Relaxed structures: Mn3Si

In Mn3Si, one Si atom in 8 was replaced by Li or Fe. All runs used one cell of 32 atoms, in which the atoms and the lattice relaxed.

Mn3Si (Fm-3m), spin-polarized, relaxed in r2SCAN:
{"group": "Fm-3m", "cell": {"a": 5.57}, "sites": [["Mn", "4a", 0, 0, 0], ["Mn", "8c", 0.25, 0.25, 0.25], ["Si", "4b", 0, 0, 0.5]]}

Mn3Si (Fm-3m), spin-polarized, relaxed in HSE06:
{"group": "Fm-3m", "cell": {"a": 5.572}, "sites": [["Mn", "4a", 0, 0, 0], ["Mn", "8c", 0.25, 0.25, 0.25], ["Si", "4b", 0, 0, 0.5]]}

Li substituting for Si in Mn3Si (Fm-3m), 1 in 8, spin-polarized, relaxed in r2SCAN (doubtful: the cells may be in different spin or electronic states, so their differences needn't come from the stated change):
{"group": "Fm-3m", "cell": {"a": 11.61}, "sites": [["Li", "4b", 0, 0, 0.5], ["Mn", "8c", 0.25, 0.25, 0.25], ["Mn", "24e", 0, 0, 0.247], ["Mn", "32f", 0.1234, 0.1234, 0.3766], ["Mn", "32f", 0.1255, 0.1255, 0.1255], ["Si", "4a", 0, 0, 0], ["Si", "24d", 0, 0.25, 0.25]]}

Li substituting for Si in Mn3Si (Fm-3m), 1 in 8, spin-polarized, relaxed in PBEsol (doubtful):
{"group": "Fm-3m", "cell": {"a": 11.122}, "sites": [["Li", "4b", 0, 0, 0.5], ["Mn", "8c", 0.25, 0.25, 0.25], ["Mn", "24e", 0, 0, 0.2545], ["Mn", "32f", 0.1242, 0.1242, 0.1242], ["Mn", "32f", 0.1256, 0.1256, 0.3744], ["Si", "4a", 0, 0, 0], ["Si", "24d", 0, 0.25, 0.25]]}

Li substituting for Si in Mn3Si (Fm-3m), 1 in 8, spin-polarized, relaxed in r2SCAN+rVV10 (doubtful: the cells may be in different spin or electronic states, so their differences needn't come from the stated change):
{"group": "Fm-3m", "cell": {"a": 11.57}, "sites": [["Li", "4b", 0, 0, 0.5], ["Mn", "8c", 0.25, 0.25, 0.25], ["Mn", "24e", 0, 0, 0.247], ["Mn", "32f", 0.1233, 0.1233, 0.3767], ["Mn", "32f", 0.1256, 0.1256, 0.1256], ["Si", "4a", 0, 0, 0], ["Si", "24d", 0, 0.25, 0.25]]}

Fe substituting for Si in Mn3Si (Fm-3m), 1 in 8, spin-polarized, relaxed in r2SCAN (doubtful):
{"group": "Fm-3m", "cell": {"a": 11.334}, "sites": [["Fe", "4b", 0, 0, 0.5], ["Mn", "8c", 0.25, 0.25, 0.25], ["Mn", "24e", 0, 0, 0.2521], ["Mn", "32f", 0.1248, 0.1248, 0.1248], ["Mn", "32f", 0.1254, 0.1254, 0.3746], ["Si", "4a", 0, 0, 0], ["Si", "24d", 0, 0.25, 0.25]]}

Fe substituting for Si in Mn3Si (Fm-3m), 1 in 8, spin-polarized, relaxed in PBEsol (doubtful):
{"group": "Fm-3m", "cell": {"a": 11.117}, "sites": [["Fe", "4b", 0, 0, 0.5], ["Mn", "8c", 0.25, 0.25, 0.25], ["Mn", "24e", 0, 0, 0.2501], ["Mn", "32f", 0.124, 0.124, 0.376], ["Mn", "32f", 0.1254, 0.1254, 0.1254], ["Si", "4a", 0, 0, 0], ["Si", "24d", 0, 0.25, 0.25]]}

Fe substituting for Si in Mn3Si (Fm-3m), 1 in 8, spin-polarized, relaxed in r2SCAN+rVV10 (doubtful):
{"group": "Fm-3m", "cell": {"a": 11.538}, "sites": [["Fe", "4b", 0, 0, 0.5], ["Mn", "8c", 0.25, 0.25, 0.25], ["Mn", "24e", 0, 0, 0.2472], ["Mn", "32f", 0.1235, 0.1235, 0.3765], ["Mn", "32f", 0.1257, 0.1257, 0.1257], ["Si", "4a", 0, 0, 0], ["Si", "24d", 0, 0.25, 0.25]]}
